TaZn3 (P4/mmm)

The starting structure is a calculated one from the Alexandria database (agm003163230).

We optimised the atoms and lattice with plane-wave r2SCAN in our DFT code, keeping the symmetry. For comparison we relaxed it with the hybrid HSE06 (our DFT code).

Computing times, on virtual CPUs of a shared AMD EPYC server
Method | k-points | One run
r2SCAN (our DFT code) | 13×13×5 | 27 s on 1 CPU
r2SCAN+SOC (our DFT code) | 13×13×5 | 58 s on 2 CPUs
HSEsol+SOC (our DFT code) | 11×11×4 | 61 s on 8 CPUs
HSE06 (our DFT code) | 11×11×4 | 40 s on 2 CPUs
One run is the wall time to compute the 4-atom cell from scratch, at fixed geometry with those k-points, plus any analysis of its bands, orbitals and charges, which differs between methods.

The plasma energy is the unscreened one, from the bands' slopes on the Fermi surface, which was sampled on a fine grid of its own, and not on the k-mesh. It is not the plasmon's energy, which is shifted by transitions between bands. Among metals that have been measured, Drude fits to optical data mostly come within 10% of such values for simple and noble metals. They are up to about 40% lower for transition metals and their compounds, and lower still for strongly correlated ones. The mean over directions is a root mean square, and can be far from the value in any one direction: here the values in the basal plane and along c differ by a factor of up to 1.7. Spin-orbit coupling can matter with Ta: in tests on metals with 5d elements, it lowered the plasma energy by 5% typically and 17% at most. The resistivity is only the part that phonons cause in a perfect, ordered crystal, by the Boltzmann equation with harmonic phonons and no thermal expansion. In tests, half of 74 compounds measured 1.1 to 2 times r2SCAN's value, or 1.2 to 2.1 times PBEsol's, in part from their defects. A quarter measured more, carbides often several times as much, and a few about a third less than was computed. Spin-orbit coupling is left out, and can matter with Ta: in tests with Ta, W, Re, Ir and Pt, leaving it out put the resistivity 4 to 36% low. The mean over directions is the inverse of the mean conductivity, and is near a polycrystal's value. HSE06 tends to make a metal's bands too wide and its moments too large, so a GGA is often nearer to measurement.

Tetragonal, P4/mmm (No. 123), with a = 2.865 Å, c = 7.200 Å
Zn 1b (0, 0, 1/2), 2h (1/2, 1/2, 0.269)
Ta 1a (0, 0, 0)

Formation energy (eV/atom): r2SCAN gives −0.031, HSE06 gives −0.023
Volume per atom (Å³): r2SCAN gives 14.78, HSE06 gives 15.19
Resistivity from phonons at 300 K (mean over directions), in μΩ cm: r2SCAN gives 10.8
Drude plasma energy (mean over directions), in eV: r2SCAN gives 5.11

It has no band gap in r2SCAN, and the states at the Fermi level are mainly Ta d. It has none in HSEsol+SOC or HSE06 either. Local-orbital LDA in the program SIESTA disagrees on the volume per atom, giving 13.63 Å³.

At 0 K, r2SCAN finds no imaginary vibration in a supercell of 200 atoms, though the machine-learned potential SevenNet-0 finds it unstable against strain.